Relaxed structures: Mg7ZnO8

In Mg7ZnO8, every Zn atom was replaced by Cd or Hg. Each began in the structure of Mg7ZnO8, and the atoms and the lattice relaxed within its symmetry.

Mg7ZnO8 (Cmmm), relaxed in r2SCAN (VASP):
{"group": "Cmmm", "cell": {"a": 5.949, "b": 11.897, "c": 4.205}, "sites": [["Mg", "2c", 0, 0.5, 0.5], ["Mg", "4j", 0, 0.2483, 0.5], ["Mg", "8p", 0.2495, 0.3749, 0], ["O", "2a", 0, 0, 0], ["O", "2b", 0, 0.5, 0], ["O", "4i", 0, 0.249, 0], ["O", "8q", 0.246, 0.3734, 0.5], ["Zn", "2d", 0, 0, 0.5]]}

Mg7ZnO8 (Cmmm), relaxed in PBEsol (VASP):
{"group": "Cmmm", "cell": {"a": 5.966, "b": 11.93, "c": 4.217}, "sites": [["Mg", "2c", 0, 0.5, 0.5], ["Mg", "4j", 0, 0.2481, 0.5], ["Mg", "8p", 0.2497, 0.375, 0], ["O", "2a", 0, 0, 0], ["O", "2b", 0, 0.5, 0], ["O", "4i", 0, 0.2491, 0], ["O", "8q", 0.2463, 0.3735, 0.5], ["Zn", "2d", 0, 0, 0.5]]}

Mg7CdO8 (Cmmm), relaxed in r2SCAN (VASP):
{"group": "Cmmm", "cell": {"a": 6.057, "b": 12.099, "c": 4.297}, "sites": [["Cd", "2d", 0, 0, 0.5], ["Mg", "2c", 0, 0.5, 0.5], ["Mg", "4j", 0, 0.2471, 0.5], ["Mg", "8p", 0.2448, 0.3724, 0], ["O", "2a", 0, 0, 0], ["O", "2b", 0, 0.5, 0], ["O", "4i", 0, 0.2461, 0], ["O", "8q", 0.2339, 0.3681, 0.5]]}

Mg7CdO8 (Cmmm), relaxed in PBEsol (VASP):
{"group": "Cmmm", "cell": {"a": 6.07, "b": 12.126, "c": 4.305}, "sites": [["Cd", "2d", 0, 0, 0.5], ["Mg", "2c", 0, 0.5, 0.5], ["Mg", "4j", 0, 0.2468, 0.5], ["Mg", "8p", 0.245, 0.3726, 0], ["O", "2a", 0, 0, 0], ["O", "2b", 0, 0.5, 0], ["O", "4i", 0, 0.2462, 0], ["O", "8q", 0.2341, 0.3683, 0.5]]}

Mg7HgO8 (Cmmm), relaxed in PBEsol (VASP):
{"group": "Cmmm", "cell": {"a": 6.133, "b": 12.235, "c": 4.315}, "sites": [["Hg", "2d", 0, 0, 0.5], ["Mg", "2c", 0, 0.5, 0.5], ["Mg", "4j", 0, 0.2442, 0.5], ["Mg", "8p", 0.2422, 0.3714, 0], ["O", "2a", 0, 0, 0], ["O", "2b", 0, 0.5, 0], ["O", "4i", 0, 0.2441, 0], ["O", "8q", 0.2274, 0.3656, 0.5]]}

Mg7CdO8 (Cmmm), held on the lattice of Mg7ZnO8, relaxed in r2SCAN (VASP):
{"group": "Cmmm", "cell": {"a": 5.949, "b": 11.897, "c": 4.205}, "sites": [["Cd", "2d", 0, 0, 0.5], ["Mg", "2c", 0, 0.5, 0.5], ["Mg", "4j", 0, 0.2462, 0.5], ["Mg", "8p", 0.2443, 0.3724, 0], ["O", "2a", 0, 0, 0], ["O", "2b", 0, 0.5, 0], ["O", "4i", 0, 0.2458, 0], ["O", "8q", 0.233, 0.3679, 0.5]]}

Mg7CdO8 (Cmmm), held on the lattice of Mg7ZnO8, relaxed in PBEsol (VASP):
{"group": "Cmmm", "cell": {"a": 5.966, "b": 11.93, "c": 4.217}, "sites": [["Cd", "2d", 0, 0, 0.5], ["Mg", "2c", 0, 0.5, 0.5], ["Mg", "4j", 0, 0.2459, 0.5], ["Mg", "8p", 0.2445, 0.3726, 0], ["O", "2a", 0, 0, 0], ["O", "2b", 0, 0.5, 0], ["O", "4i", 0, 0.2458, 0], ["O", "8q", 0.2332, 0.3681, 0.5]]}
